Relaxed structures: C16H28CuN2O2

Biaxial strain was applied to C16H28CuN2O2 in the (100) plane. Positive strain is tensile. The atoms and the rest of the lattice relaxed, so that the only stress is the imposed one.

C16H28CuN2O2 (C2/c), spin-polarized, relaxed in r2SCAN+D4 (our DFT code):
{"group": "C2/c", "cell": {"a": 11.014, "b": 9.72, "c": 16.003, "beta": 96.0}, "sites": [["C", "8f", 0.0067, 0.3266, 0.0779], ["C", "8f", 0.0544, 0.2612, 0.5007], ["C", "8f", 0.1214, 0.3838, 0.0767], ["C", "8f", 0.1555, 0.3687, 0.8351], ["C", "8f", 0.1807, 0.0489, 0.6617], ["C", "8f", 0.1859, 0.0047, 0.377], ["C", "8f", 0.1925, 0.4507, 0.1438], ["C", "8f", 0.2347, 0.4547, 0.7827], ["Cu", "4e", 0, 0.4015, 0.25], ["H", "8f", 0.0075, 0.2838, 0.5555], ["H", "8f", 0.0573, 0.1498, 0.4925], ["H", "8f", 0.0961, 0.3004, 0.7951], ["H", "8f", 0.0985, 0.434, 0.8703], ["H", "8f", 0.1114, 0.0309, 0.832], ["H", "8f", 0.1217, 0.0129, 0.1171], ["H", "8f", 0.1226, 0.1102, 0.6985], ["H", "8f", 0.1486, 0.2967, 0.5117], ["H", "8f", 0.1606, 0.3794, 0.0176], ["H", "8f", 0.1684, 0.0298, 0.9392], ["H", "8f", 0.1825, 0.117, 0.3758], ["H", "8f", 0.2093, 0.117, 0.2494], ["H", "8f", 0.2135, 0.3058, 0.8793], ["H", "8f", 0.2342, 0.1188, 0.627], ["N", "8f", 0.1568, 0.4668, 0.219], ["O", "8f", 0.055, 0.3232, 0.3584]]}

C16H28CuN2O2 (C2/c), -0.75% biaxial strain in the (100) plane, spin-polarized, relaxed in HSE06+D3 (VASP):
{"group": "C2/c", "cell": {"a": 11.01, "b": 9.684, "c": 15.91, "beta": 96.16}, "sites": [["C", "8f", 0.0072, 0.3265, 0.0764], ["C", "8f", 0.0531, 0.2594, 0.5022], ["C", "8f", 0.1216, 0.384, 0.0753], ["C", "8f", 0.1559, 0.3655, 0.834], ["C", "8f", 0.1798, 0.0452, 0.6623], ["C", "8f", 0.1865, 0.0063, 0.3783], ["C", "8f", 0.1924, 0.4521, 0.1428], ["C", "8f", 0.2348, 0.4518, 0.7815], ["Cu", "4e", 0, 0.3997, 0.25], ["H", "8f", 0.0085, 0.2848, 0.5579], ["H", "8f", 0.052, 0.1474, 0.4942], ["H", "8f", 0.097, 0.2959, 0.7939], ["H", "8f", 0.0985, 0.4307, 0.8691], ["H", "8f", 0.1115, 0.0296, 0.8332], ["H", "8f", 0.1204, 0.0172, 0.1179], ["H", "8f", 0.122, 0.1072, 0.6993], ["H", "8f", 0.1486, 0.2912, 0.5124], ["H", "8f", 0.1609, 0.3791, 0.0161], ["H", "8f", 0.1694, 0.0285, 0.941], ["H", "8f", 0.183, 0.119, 0.3771], ["H", "8f", 0.2097, 0.1204, 0.251], ["H", "8f", 0.2142, 0.3032, 0.8789], ["H", "8f", 0.2328, 0.1153, 0.627], ["N", "8f", 0.1573, 0.4684, 0.2182], ["O", "8f", 0.0547, 0.3237, 0.3596]]}

C16H28CuN2O2 (C2/c), -0.75% biaxial strain in the (100) plane, spin-polarized, relaxed in rVV10 (our DFT code):
{"group": "C2/c", "cell": {"a": 10.96, "b": 9.676, "c": 15.88, "beta": 96.33}, "sites": [["C", "8f", 0.0057, 0.3282, 0.074], ["C", "8f", 0.0554, 0.2604, 0.5056], ["C", "8f", 0.1214, 0.3867, 0.0732], ["C", "8f", 0.1585, 0.3598, 0.8346], ["C", "8f", 0.1762, 0.0428, 0.662], ["C", "8f", 0.1828, 0.008, 0.3802], ["C", "8f", 0.1937, 0.4554, 0.1408], ["C", "8f", 0.2381, 0.447, 0.7815], ["Cu", "4e", 0, 0.4048, 0.25], ["H", "8f", 0.0101, 0.2865, 0.5615], ["H", "8f", 0.0536, 0.1475, 0.4978], ["H", "8f", 0.0992, 0.4259, 0.8688], ["H", "8f", 0.1, 0.2884, 0.7943], ["H", "8f", 0.1075, 0.029, 0.8344], ["H", "8f", 0.1158, 0.0192, 0.1166], ["H", "8f", 0.1178, 0.105, 0.6994], ["H", "8f", 0.1522, 0.2916, 0.5164], ["H", "8f", 0.1608, 0.3818, 0.0133], ["H", "8f", 0.1656, 0.0277, 0.9433], ["H", "8f", 0.1779, 0.1215, 0.3789], ["H", "8f", 0.2053, 0.1251, 0.2511], ["H", "8f", 0.2176, 0.2986, 0.8809], ["H", "8f", 0.2304, 0.1134, 0.6269], ["N", "8f", 0.1582, 0.4733, 0.217], ["O", "8f", 0.0574, 0.3248, 0.3614]]}

C16H28CuN2O2 (C2/c), -0.75% biaxial strain in the (100) plane, spin-polarized, relaxed in r2SCAN+D3(BJ) (our DFT code):
{"group": "C2/c", "cell": {"a": 11.043, "b": 9.62, "c": 15.857, "beta": 96.21}, "sites": [["C", "8f", 0.0057, 0.3277, 0.0764], ["C", "8f", 0.0552, 0.26, 0.5025], ["C", "8f", 0.1202, 0.3852, 0.075], ["C", "8f", 0.1554, 0.3633, 0.8352], ["C", "8f", 0.1805, 0.0442, 0.6616], ["C", "8f", 0.1872, 0.0072, 0.3786], ["C", "8f", 0.1914, 0.4534, 0.1425], ["C", "8f", 0.2343, 0.4495, 0.7822], ["Cu", "4e", 0, 0.4049, 0.25], ["H", "8f", 0.0109, 0.2854, 0.5585], ["H", "8f", 0.0541, 0.1473, 0.4945], ["H", "8f", 0.0967, 0.293, 0.7951], ["H", "8f", 0.0981, 0.4299, 0.8698], ["H", "8f", 0.1129, 0.0289, 0.833], ["H", "8f", 0.1212, 0.0185, 0.1171], ["H", "8f", 0.1231, 0.1065, 0.6989], ["H", "8f", 0.1504, 0.2918, 0.5125], ["H", "8f", 0.159, 0.3798, 0.0154], ["H", "8f", 0.1703, 0.0283, 0.9414], ["H", "8f", 0.1833, 0.1206, 0.3775], ["H", "8f", 0.2104, 0.1232, 0.2504], ["H", "8f", 0.2132, 0.301, 0.8807], ["H", "8f", 0.2335, 0.1146, 0.6263], ["N", "8f", 0.1561, 0.4707, 0.2183], ["O", "8f", 0.0556, 0.3254, 0.3593]]}

C16H28CuN2O2 (C2/c), -0.75% biaxial strain in the (100) plane, spin-polarized, relaxed in r2SCAN+D4 (our DFT code):
{"group": "C2/c", "cell": {"a": 11.097, "b": 9.658, "c": 15.904, "beta": 96.01}, "sites": [["C", "8f", 0.0062, 0.3263, 0.077], ["C", "8f", 0.0541, 0.259, 0.5017], ["C", "8f", 0.1202, 0.3836, 0.0755], ["C", "8f", 0.1544, 0.3655, 0.8348], ["C", "8f", 0.182, 0.0455, 0.662], ["C", "8f", 0.1887, 0.0061, 0.3786], ["C", "8f", 0.1908, 0.4518, 0.1427], ["C", "8f", 0.2331, 0.4516, 0.7819], ["Cu", "4e", 0, 0.4032, 0.25], ["H", "8f", 0.0098, 0.2843, 0.5575], ["H", "8f", 0.0532, 0.1467, 0.4937], ["H", "8f", 0.0954, 0.2965, 0.7947], ["H", "8f", 0.098, 0.4316, 0.87], ["H", "8f", 0.1145, 0.0295, 0.8334], ["H", "8f", 0.123, 0.0173, 0.1179], ["H", "8f", 0.1248, 0.1077, 0.6992], ["H", "8f", 0.1488, 0.2909, 0.5116], ["H", "8f", 0.159, 0.3785, 0.0161], ["H", "8f", 0.1717, 0.0288, 0.9413], ["H", "8f", 0.1854, 0.1191, 0.3775], ["H", "8f", 0.2119, 0.1207, 0.2507], ["H", "8f", 0.2119, 0.3025, 0.8795], ["H", "8f", 0.2345, 0.1156, 0.6265], ["N", "8f", 0.1556, 0.4687, 0.2184], ["O", "8f", 0.055, 0.3239, 0.3589]]}

C16H28CuN2O2 (C2/c), -1.5% biaxial strain in the (100) plane, spin-polarized, relaxed in HSE06+D3 (VASP):
{"group": "C2/c", "cell": {"a": 11.082, "b": 9.611, "c": 15.788, "beta": 95.53}, "sites": [["C", "8f", 0.0064, 0.3243, 0.0751], ["C", "8f", 0.0533, 0.2566, 0.5037], ["C", "8f", 0.1203, 0.3813, 0.073], ["C", "8f", 0.1549, 0.3648, 0.8329], ["C", "8f", 0.1806, 0.0437, 0.6653], ["C", "8f", 0.1897, 0.0056, 0.3828], ["C", "8f", 0.1906, 0.4507, 0.1401], ["C", "8f", 0.2331, 0.4511, 0.779], ["Cu", "4e", 0, 0.3988, 0.25], ["H", "8f", 0.0108, 0.2854, 0.5604], ["H", "8f", 0.0486, 0.1436, 0.4968], ["H", "8f", 0.0948, 0.2962, 0.7932], ["H", "8f", 0.0996, 0.4312, 0.8696], ["H", "8f", 0.1145, 0.0331, 0.8395], ["H", "8f", 0.1221, 0.0204, 0.1213], ["H", "8f", 0.1227, 0.1052, 0.7032], ["H", "8f", 0.1489, 0.2851, 0.5122], ["H", "8f", 0.1593, 0.3754, 0.0131], ["H", "8f", 0.1748, 0.0266, 0.947], ["H", "8f", 0.1853, 0.1189, 0.3796], ["H", "8f", 0.2127, 0.3008, 0.877], ["H", "8f", 0.2129, 0.122, 0.2546], ["H", "8f", 0.2318, 0.1151, 0.6288], ["N", "8f", 0.1561, 0.4676, 0.2164], ["O", "8f", 0.0551, 0.3225, 0.36]]}

C16H28CuN2O2 (C2/c), -1.5% biaxial strain in the (100) plane, spin-polarized, relaxed in rVV10 (our DFT code):
{"group": "C2/c", "cell": {"a": 11.057, "b": 9.603, "c": 15.757, "beta": 95.71}, "sites": [["C", "8f", 0.0043, 0.3246, 0.0728], ["C", "8f", 0.0561, 0.2561, 0.5069], ["C", "8f", 0.1195, 0.3821, 0.0709], ["C", "8f", 0.1567, 0.3598, 0.8332], ["C", "8f", 0.1774, 0.0411, 0.6653], ["C", "8f", 0.1872, 0.0066, 0.3851], ["C", "8f", 0.1913, 0.4526, 0.138], ["C", "8f", 0.2355, 0.4467, 0.7787], ["Cu", "4e", 0, 0.403, 0.25], ["H", "8f", 0.013, 0.2852, 0.564], ["H", "8f", 0.0513, 0.1422, 0.5001], ["H", "8f", 0.0961, 0.2905, 0.793], ["H", "8f", 0.1007, 0.4271, 0.8697], ["H", "8f", 0.1115, 0.0331, 0.8413], ["H", "8f", 0.1183, 0.0229, 0.1205], ["H", "8f", 0.119, 0.1025, 0.7037], ["H", "8f", 0.1527, 0.2844, 0.5159], ["H", "8f", 0.1587, 0.3753, 0.0105], ["H", "8f", 0.1726, 0.0259, 0.95], ["H", "8f", 0.1818, 0.1208, 0.3818], ["H", "8f", 0.2099, 0.1266, 0.2554], ["H", "8f", 0.2151, 0.2957, 0.878], ["H", "8f", 0.2294, 0.1133, 0.629], ["N", "8f", 0.1566, 0.4716, 0.2151], ["O", "8f", 0.0585, 0.3229, 0.3618]]}

C16H28CuN2O2 (C2/c), -1.5% biaxial strain in the (100) plane, spin-polarized, relaxed in r2SCAN+D3(BJ) (our DFT code):
{"group": "C2/c", "cell": {"a": 11.105, "b": 9.548, "c": 15.735, "beta": 95.62}, "sites": [["C", "8f", 0.005, 0.3257, 0.0751], ["C", "8f", 0.0551, 0.257, 0.5039], ["C", "8f", 0.119, 0.383, 0.0728], ["C", "8f", 0.1545, 0.3622, 0.8342], ["C", "8f", 0.1811, 0.0425, 0.6643], ["C", "8f", 0.1898, 0.4525, 0.1399], ["C", "8f", 0.19, 0.0068, 0.3828], ["C", "8f", 0.2329, 0.4484, 0.7799], ["Cu", "4e", 0, 0.4044, 0.25], ["H", "8f", 0.0131, 0.2861, 0.5609], ["H", "8f", 0.05, 0.1433, 0.4969], ["H", "8f", 0.0949, 0.2927, 0.7944], ["H", "8f", 0.099, 0.43, 0.8701], ["H", "8f", 0.1155, 0.0315, 0.8387], ["H", "8f", 0.1226, 0.0218, 0.1201], ["H", "8f", 0.1236, 0.1045, 0.7023], ["H", "8f", 0.1507, 0.285, 0.5122], ["H", "8f", 0.1575, 0.3768, 0.0125], ["H", "8f", 0.1749, 0.0268, 0.947], ["H", "8f", 0.1854, 0.121, 0.3803], ["H", "8f", 0.2119, 0.2984, 0.8791], ["H", "8f", 0.2131, 0.1251, 0.2538], ["H", "8f", 0.2326, 0.1141, 0.6278], ["N", "8f", 0.1551, 0.4704, 0.2166], ["O", "8f", 0.0562, 0.3246, 0.3597]]}

C16H28CuN2O2 (C2/c), -1.5% biaxial strain in the (100) plane, spin-polarized, relaxed in r2SCAN+D4 (our DFT code):
{"group": "C2/c", "cell": {"a": 11.172, "b": 9.585, "c": 15.781, "beta": 95.51}, "sites": [["C", "8f", 0.0054, 0.3244, 0.0757], ["C", "8f", 0.0547, 0.2567, 0.5032], ["C", "8f", 0.1187, 0.3815, 0.0733], ["C", "8f", 0.1536, 0.3651, 0.8342], ["C", "8f", 0.1831, 0.0449, 0.6644], ["C", "8f", 0.1889, 0.4506, 0.1403], ["C", "8f", 0.1918, 0.0054, 0.3825], ["C", "8f", 0.2315, 0.4511, 0.7799], ["Cu", "4e", 0, 0.4024, 0.25], ["H", "8f", 0.0128, 0.2855, 0.5601], ["H", "8f", 0.0506, 0.1434, 0.4964], ["H", "8f", 0.0937, 0.2966, 0.7945], ["H", "8f", 0.0991, 0.4325, 0.8707], ["H", "8f", 0.1176, 0.0326, 0.8386], ["H", "8f", 0.1249, 0.0191, 0.1205], ["H", "8f", 0.1261, 0.1068, 0.7024], ["H", "8f", 0.1495, 0.2856, 0.5112], ["H", "8f", 0.157, 0.3758, 0.0132], ["H", "8f", 0.1766, 0.0275, 0.9465], ["H", "8f", 0.1876, 0.1191, 0.3798], ["H", "8f", 0.2106, 0.3006, 0.8784], ["H", "8f", 0.2148, 0.1222, 0.2536], ["H", "8f", 0.2343, 0.1161, 0.628], ["N", "8f", 0.1543, 0.4681, 0.2168], ["O", "8f", 0.0554, 0.3229, 0.3594]]}

C16H28CuN2O2 (C2/c), -2.25% biaxial strain in the (100) plane, spin-polarized, relaxed in HSE06+D3 (VASP):
{"group": "C2/c", "cell": {"a": 11.214, "b": 9.538, "c": 15.669, "beta": 96.31}, "sites": [["C", "8f", 0.0065, 0.3258, 0.0744], ["C", "8f", 0.0527, 0.255, 0.5046], ["C", "8f", 0.1192, 0.3829, 0.073], ["C", "8f", 0.1521, 0.3575, 0.8336], ["C", "8f", 0.1845, 0.0369, 0.6619], ["C", "8f", 0.1885, 0.4544, 0.1407], ["C", "8f", 0.1934, 0.0104, 0.3815], ["C", "8f", 0.2301, 0.4443, 0.7805], ["Cu", "4e", 0, 0.4037, 0.25], ["H", "8f", 0.0113, 0.2822, 0.5619], ["H", "8f", 0.0478, 0.1414, 0.4962], ["H", "8f", 0.0934, 0.2877, 0.7929], ["H", "8f", 0.0965, 0.4247, 0.8692], ["H", "8f", 0.1188, 0.0254, 0.8362], ["H", "8f", 0.1267, 0.0282, 0.1173], ["H", "8f", 0.1272, 0.0995, 0.6991], ["H", "8f", 0.1474, 0.2835, 0.5139], ["H", "8f", 0.1581, 0.3755, 0.0132], ["H", "8f", 0.1776, 0.0243, 0.9454], ["H", "8f", 0.1906, 0.1248, 0.38], ["H", "8f", 0.2087, 0.2937, 0.8793], ["H", "8f", 0.2165, 0.1293, 0.253], ["H", "8f", 0.2354, 0.1082, 0.6254], ["N", "8f", 0.1542, 0.4728, 0.2171], ["O", "8f", 0.0549, 0.3264, 0.3611]]}

C16H28CuN2O2 (C2/c), -2.25% biaxial strain in the (100) plane, spin-polarized, relaxed in rVV10 (our DFT code):
{"group": "C2/c", "cell": {"a": 11.168, "b": 9.53, "c": 15.64, "beta": 96.67}, "sites": [["C", "8f", 0.005, 0.3277, 0.0723], ["C", "8f", 0.0546, 0.2554, 0.5076], ["C", "8f", 0.119, 0.3861, 0.0714], ["C", "8f", 0.1547, 0.351, 0.8346], ["C", "8f", 0.1809, 0.0339, 0.6607], ["C", "8f", 0.1898, 0.0132, 0.3827], ["C", "8f", 0.19, 0.4583, 0.1393], ["C", "8f", 0.2335, 0.4388, 0.7813], ["Cu", "4e", 0, 0.4095, 0.25], ["H", "8f", 0.0134, 0.2839, 0.5653], ["H", "8f", 0.048, 0.1409, 0.4993], ["H", "8f", 0.0968, 0.2791, 0.7933], ["H", "8f", 0.0969, 0.4189, 0.8688], ["H", "8f", 0.1148, 0.0225, 0.8361], ["H", "8f", 0.1216, 0.0304, 0.1152], ["H", "8f", 0.1237, 0.0974, 0.6983], ["H", "8f", 0.1509, 0.2818, 0.5174], ["H", "8f", 0.1579, 0.3783, 0.011], ["H", "8f", 0.1735, 0.0236, 0.9468], ["H", "8f", 0.1863, 0.1284, 0.3822], ["H", "8f", 0.212, 0.1347, 0.2524], ["H", "8f", 0.2121, 0.2886, 0.882], ["H", "8f", 0.2331, 0.1054, 0.6244], ["N", "8f", 0.1553, 0.4785, 0.2164], ["O", "8f", 0.0578, 0.3282, 0.3628]]}

C16H28CuN2O2 (C2/c), -2.25% biaxial strain in the (100) plane, spin-polarized, relaxed in r2SCAN+D3(BJ) (our DFT code):
{"group": "C2/c", "cell": {"a": 11.231, "b": 9.475, "c": 15.617, "beta": 96.3}, "sites": [["C", "8f", 0.005, 0.3269, 0.0746], ["C", "8f", 0.0542, 0.2549, 0.5046], ["C", "8f", 0.118, 0.3843, 0.0728], ["C", "8f", 0.1518, 0.3549, 0.8348], ["C", "8f", 0.1849, 0.0359, 0.6611], ["C", "8f", 0.1878, 0.456, 0.1405], ["C", "8f", 0.1936, 0.0113, 0.3818], ["C", "8f", 0.23, 0.4419, 0.7813], ["Cu", "4e", 0, 0.409, 0.25], ["H", "8f", 0.0131, 0.2824, 0.5621], ["H", "8f", 0.0486, 0.1406, 0.4959], ["H", "8f", 0.0939, 0.284, 0.794], ["H", "8f", 0.0957, 0.4234, 0.8694], ["H", "8f", 0.1197, 0.0244, 0.8358], ["H", "8f", 0.1271, 0.0295, 0.1164], ["H", "8f", 0.128, 0.0991, 0.6984], ["H", "8f", 0.149, 0.2824, 0.5138], ["H", "8f", 0.1563, 0.3766, 0.0126], ["H", "8f", 0.1776, 0.0248, 0.9457], ["H", "8f", 0.1903, 0.1264, 0.381], ["H", "8f", 0.2081, 0.2917, 0.8814], ["H", "8f", 0.2166, 0.132, 0.2524], ["H", "8f", 0.2361, 0.1073, 0.6245], ["N", "8f", 0.1534, 0.4752, 0.2173], ["O", "8f", 0.0559, 0.328, 0.3605]]}

C16H28CuN2O2 (C2/c), -2.25% biaxial strain in the (100) plane, spin-polarized, relaxed in r2SCAN+D4 (our DFT code):
{"group": "C2/c", "cell": {"a": 11.311, "b": 9.512, "c": 15.663, "beta": 96.08}, "sites": [["C", "8f", 0.0053, 0.3249, 0.0751], ["C", "8f", 0.0535, 0.2535, 0.5039], ["C", "8f", 0.1175, 0.382, 0.0732], ["C", "8f", 0.1506, 0.3579, 0.8343], ["C", "8f", 0.1866, 0.4537, 0.1404], ["C", "8f", 0.187, 0.0378, 0.6619], ["C", "8f", 0.196, 0.0097, 0.3821], ["C", "8f", 0.2283, 0.4446, 0.7808], ["Cu", "4e", 0, 0.4064, 0.25], ["H", "8f", 0.0122, 0.2803, 0.5612], ["H", "8f", 0.0491, 0.1397, 0.4952], ["H", "8f", 0.0921, 0.2886, 0.7936], ["H", "8f", 0.096, 0.4259, 0.8701], ["H", "8f", 0.1223, 0.026, 0.8368], ["H", "8f", 0.1297, 0.0279, 0.1177], ["H", "8f", 0.1302, 0.1006, 0.6992], ["H", "8f", 0.1473, 0.2821, 0.5131], ["H", "8f", 0.1556, 0.3746, 0.013], ["H", "8f", 0.1803, 0.0253, 0.9461], ["H", "8f", 0.1932, 0.1244, 0.3809], ["H", "8f", 0.2064, 0.2934, 0.8798], ["H", "8f", 0.2189, 0.129, 0.253], ["H", "8f", 0.2374, 0.109, 0.625], ["N", "8f", 0.1524, 0.4725, 0.2172], ["O", "8f", 0.0554, 0.3259, 0.3602]]}

C16H28CuN2O2 (C2/c), -2.25% biaxial strain in the (100) plane, other dimensions held, spin-polarized, relaxed in HSE06+D3 (VASP):
{"group": "C2/c", "cell": {"a": 10.937, "b": 9.538, "c": 15.67, "beta": 96.01}, "sites": [["C", "8f", 0.0065, 0.3266, 0.0737], ["C", "8f", 0.0542, 0.2586, 0.5058], ["C", "8f", 0.1222, 0.383, 0.0724], ["C", "8f", 0.1558, 0.3602, 0.8332], ["C", "8f", 0.1774, 0.0403, 0.6624], ["C", "8f", 0.1843, 0.0064, 0.3816], ["C", "8f", 0.1936, 0.4526, 0.1404], ["C", "8f", 0.2361, 0.4471, 0.7803], ["Cu", "4e", 0, 0.4016, 0.25], ["H", "8f", 0.0105, 0.2863, 0.5626], ["H", "8f", 0.0507, 0.1448, 0.4985], ["H", "8f", 0.0966, 0.2899, 0.7924], ["H", "8f", 0.098, 0.4273, 0.8684], ["H", "8f", 0.1092, 0.0304, 0.8358], ["H", "8f", 0.1181, 0.1025, 0.6995], ["H", "8f", 0.1188, 0.0242, 0.1174], ["H", "8f", 0.1507, 0.2887, 0.5152], ["H", "8f", 0.1621, 0.3765, 0.0124], ["H", "8f", 0.1674, 0.0293, 0.9452], ["H", "8f", 0.1803, 0.1207, 0.3805], ["H", "8f", 0.2086, 0.1263, 0.2531], ["H", "8f", 0.2134, 0.2969, 0.8793], ["H", "8f", 0.2303, 0.112, 0.6265], ["N", "8f", 0.1583, 0.4705, 0.2168], ["O", "8f", 0.0561, 0.3254, 0.3614]]}

C16H28CuN2O2 (C2/c), -2.25% biaxial strain in the (100) plane, other dimensions held, spin-polarized, relaxed in rVV10 (our DFT code):
{"group": "C2/c", "cell": {"a": 10.881, "b": 9.53, "c": 15.64, "beta": 96.29}, "sites": [["C", "8f", 0.0041, 0.3273, 0.0712], ["C", "8f", 0.0579, 0.2586, 0.5093], ["C", "8f", 0.1212, 0.3851, 0.07], ["C", "8f", 0.1568, 0.3548, 0.8333], ["C", "8f", 0.1744, 0.0369, 0.6617], ["C", "8f", 0.1811, 0.0076, 0.3832], ["C", "8f", 0.1945, 0.4551, 0.1383], ["C", "8f", 0.2383, 0.4423, 0.7801], ["Cu", "4e", 0, 0.4046, 0.25], ["H", "8f", 0.0139, 0.2868, 0.5666], ["H", "8f", 0.0542, 0.144, 0.5021], ["H", "8f", 0.097, 0.4228, 0.8672], ["H", "8f", 0.0979, 0.2827, 0.792], ["H", "8f", 0.1056, 0.03, 0.8365], ["H", "8f", 0.1145, 0.0278, 0.1162], ["H", "8f", 0.1146, 0.1001, 0.699], ["H", "8f", 0.1559, 0.2884, 0.5191], ["H", "8f", 0.1608, 0.379, 0.0093], ["H", "8f", 0.1637, 0.0295, 0.9471], ["H", "8f", 0.1756, 0.1227, 0.3823], ["H", "8f", 0.2057, 0.1312, 0.2537], ["H", "8f", 0.215, 0.2926, 0.8808], ["H", "8f", 0.2284, 0.1086, 0.6256], ["N", "8f", 0.1587, 0.4746, 0.2156], ["O", "8f", 0.0593, 0.3249, 0.3631]]}

C16H28CuN2O2 (C2/c), -2.25% biaxial strain in the (100) plane, other dimensions held, spin-polarized, relaxed in r2SCAN+D3(BJ) (our DFT code):
{"group": "C2/c", "cell": {"a": 10.955, "b": 9.475, "c": 15.618, "beta": 96.17}, "sites": [["C", "8f", 0.0046, 0.3269, 0.0737], ["C", "8f", 0.0571, 0.258, 0.5061], ["C", "8f", 0.1203, 0.3839, 0.072], ["C", "8f", 0.1539, 0.3579, 0.8342], ["C", "8f", 0.1784, 0.0383, 0.6612], ["C", "8f", 0.1854, 0.0076, 0.3816], ["C", "8f", 0.1923, 0.4538, 0.14], ["C", "8f", 0.2348, 0.4445, 0.781], ["Cu", "4e", 0, 0.4054, 0.25], ["H", "8f", 0.0142, 0.2858, 0.5633], ["H", "8f", 0.0536, 0.1436, 0.4985], ["H", "8f", 0.0946, 0.2872, 0.7933], ["H", "8f", 0.0962, 0.4266, 0.8687], ["H", "8f", 0.1106, 0.0288, 0.8352], ["H", "8f", 0.1195, 0.0272, 0.1164], ["H", "8f", 0.1196, 0.1014, 0.6984], ["H", "8f", 0.1537, 0.288, 0.5151], ["H", "8f", 0.1595, 0.3772, 0.0116], ["H", "8f", 0.1684, 0.0291, 0.9452], ["H", "8f", 0.1811, 0.1227, 0.3807], ["H", "8f", 0.2105, 0.1296, 0.2526], ["H", "8f", 0.211, 0.2946, 0.8809], ["H", "8f", 0.2312, 0.1098, 0.6249], ["N", "8f", 0.1568, 0.4724, 0.2169], ["O", "8f", 0.0574, 0.3259, 0.361]]}

C16H28CuN2O2 (C2/c), -2.25% biaxial strain in the (100) plane, other dimensions held, spin-polarized, relaxed in r2SCAN+D4 (our DFT code):
{"group": "C2/c", "cell": {"a": 10.999, "b": 9.512, "c": 15.664, "beta": 96.0}, "sites": [["C", "8f", 0.005, 0.3262, 0.0743], ["C", "8f", 0.0561, 0.2575, 0.5052], ["C", "8f", 0.1202, 0.3831, 0.0725], ["C", "8f", 0.1536, 0.3598, 0.8341], ["C", "8f", 0.1797, 0.04, 0.6616], ["C", "8f", 0.1868, 0.0071, 0.3815], ["C", "8f", 0.1917, 0.4529, 0.1403], ["C", "8f", 0.234, 0.4464, 0.7809], ["Cu", "4e", 0, 0.4042, 0.25], ["H", "8f", 0.013, 0.2852, 0.5622], ["H", "8f", 0.0527, 0.1435, 0.4977], ["H", "8f", 0.0942, 0.2899, 0.7933], ["H", "8f", 0.0966, 0.4277, 0.8692], ["H", "8f", 0.1121, 0.0292, 0.8355], ["H", "8f", 0.1208, 0.1025, 0.6988], ["H", "8f", 0.1213, 0.0252, 0.1169], ["H", "8f", 0.1522, 0.2874, 0.5143], ["H", "8f", 0.1593, 0.3766, 0.0122], ["H", "8f", 0.1699, 0.029, 0.9451], ["H", "8f", 0.1829, 0.1218, 0.3805], ["H", "8f", 0.2106, 0.2959, 0.8801], ["H", "8f", 0.2113, 0.1273, 0.2527], ["H", "8f", 0.2322, 0.1116, 0.6255], ["N", "8f", 0.1563, 0.471, 0.2171], ["O", "8f", 0.0568, 0.3249, 0.3605]]}
